Relaxed structures: YScPt2

Films of YScPt2 with (110) faces were cut to different thicknesses. Each has the bulk's composition, and bare surfaces. The in-plane lattice was held at the bulk's, and all atoms relaxed.

YScPt2 (Fm-3m), relaxed in PBEsol:
{"group": "Fm-3m", "cell": {"a": 6.722}, "sites": [["Pt", "8c", 0.25, 0.25, 0.25], ["Sc", "4b", 0, 0, 0.5], ["Y", "4a", 0, 0, 0]]}

YScPt2 (Fm-3m), relaxed in r2SCAN+SOC:
{"group": "Fm-3m", "cell": {"a": 6.774}, "sites": [["Pt", "8c", 0.25, 0.25, 0.25], ["Sc", "4b", 0, 0, 0.5], ["Y", "4a", 0, 0, 0]]}

The (110) surface of YScPt2 (Fm-3m), 4.8 Å film, relaxed in r2SCAN:
8
Lattice="4.7938 0 0 0 6.7795 0 0 0 15.3768" pbc="T T F"
Y 2.397 3.39 6.281
Sc 2.397 0 6.672
Pt 0 1.554 6.768
Pt 0 5.225 6.768
Pt 2.397 1.836 8.609
Pt 2.397 4.944 8.609
Sc 0 3.39 8.704
Y 0 0 9.095

The (110) surface of YScPt2 (Fm-3m), 4.8 Å film, relaxed in PBEsol:
8
Lattice="4.7535 0 0 0 6.7224 0 0 0 15.3768" pbc="T T F"
Y 2.377 3.361 6.284
Sc 2.377 0 6.662
Pt 0 1.541 6.783
Pt 0 5.181 6.783
Pt 2.377 1.82 8.594
Pt 2.377 4.902 8.594
Sc 0 3.361 8.715
Y 0 0 9.093

The (110) surface of YScPt2 (Fm-3m), 4.8 Å film, relaxed in r2SCAN+SOC:
8
Lattice="4.7903 0 0 0 6.7745 0 0 0 15.3768" pbc="T T F"
Y 2.395 3.387 6.275
Sc 2.395 0 6.674
Pt 0 1.543 6.773
Pt 0 5.232 6.773
Pt 2.395 1.845 8.604
Pt 2.395 4.93 8.604
Sc 0 3.387 8.703
Y 0 0 9.102

The (110) surface of YScPt2 (Fm-3m), 7.1 Å film, relaxed in r2SCAN:
12
Lattice="4.7938 0 0 0 6.7795 0 0 0 17.7536" pbc="T T F"
Y 2.397 3.39 6.366
Sc 2.397 0 6.601
Pt 0 1.665 6.69
Pt 0 5.114 6.69
Y 0 0 8.877
Pt 2.397 1.8 8.877
Sc 0 3.39 8.877
Pt 2.397 4.98 8.877
Pt 0 1.665 11.064
Pt 0 5.114 11.064
Sc 2.397 0 11.152
Y 2.397 3.39 11.388

The (110) surface of YScPt2 (Fm-3m), 7.1 Å film, relaxed in PBEsol:
12
Lattice="4.7535 0 0 0 6.7224 0 0 0 17.7536" pbc="T T F"
Y 2.377 3.361 6.38
Sc 2.377 0 6.616
Pt 0 1.654 6.708
Pt 0 5.068 6.708
Y 0 0 8.877
Pt 2.377 1.789 8.877
Sc 0 3.361 8.877
Pt 2.377 4.934 8.877
Pt 0 1.654 11.046
Pt 0 5.068 11.046
Sc 2.377 0 11.137
Y 2.377 3.361 11.373

The (110) surface of YScPt2 (Fm-3m), 7.1 Å film, relaxed in r2SCAN+SOC:
12
Lattice="4.7903 0 0 0 6.7745 0 0 0 17.7536" pbc="T T F"
Y 2.395 3.387 6.358
Sc 2.395 0 6.605
Pt 0 1.664 6.693
Pt 0 5.11 6.693
Y 0 0 8.877
Pt 2.395 1.804 8.877
Sc 0 3.387 8.877
Pt 2.395 4.97 8.877
Sc 2.395 0 11.148
Pt 0 1.664 11.06
Pt 0 5.11 11.06
Y 2.395 3.387 11.396

The (110) surface of YScPt2 (Fm-3m), 9.5 Å film, relaxed in r2SCAN:
16
Lattice="4.7938 0 0 0 6.7795 0 0 0 20.1304" pbc="T T F"
Y 2.397 3.39 6.209
Sc 2.397 0 6.558
Pt 0 1.584 6.682
Pt 0 5.196 6.682
Pt 2.397 1.801 8.636
Pt 2.397 4.979 8.636
Sc 0 3.39 8.681
Y 0 0 9.026
Y 2.397 3.39 11.105
Sc 2.397 0 11.449
Pt 0 1.589 11.495
Pt 0 5.19 11.495
Pt 2.397 1.806 13.448
Pt 2.397 4.973 13.448
Sc 0 3.39 13.573
Y 0 0 13.921

The (110) surface of YScPt2 (Fm-3m), 9.5 Å film, relaxed in PBEsol:
16
Lattice="4.7535 0 0 0 6.7224 0 0 0 20.1304" pbc="T T F"
Y 2.377 3.361 6.241
Sc 2.377 0 6.573
Pt 0 1.576 6.718
Pt 0 5.146 6.718
Pt 2.377 1.78 8.646
Pt 2.377 4.942 8.646
Sc 0 3.361 8.719
Y 0 0 9.033
Y 2.377 3.361 11.097
Sc 2.377 0 11.412
Pt 0 1.581 11.485
Pt 0 5.141 11.485
Pt 2.377 1.785 13.413
Pt 2.377 4.938 13.413
Sc 0 3.361 13.558
Y 0 0 13.89

The (110) surface of YScPt2 (Fm-3m), 9.5 Å film, relaxed in r2SCAN+SOC:
16
Lattice="4.7903 0 0 0 6.7745 0 0 0 20.1304" pbc="T T F"
Y 2.395 3.387 6.199
Sc 2.395 0 6.562
Pt 0 1.572 6.682
Pt 0 5.202 6.682
Pt 2.395 1.816 8.617
Pt 2.395 4.958 8.617
Sc 0 3.387 8.672
Y 0 0 9.033
Y 2.395 3.387 11.098
Sc 2.395 0 11.459
Pt 0 1.571 11.513
Pt 0 5.203 11.513
Pt 2.395 1.815 13.448
Pt 2.395 4.959 13.448
Sc 0 3.387 13.568
Y 0 0 13.932
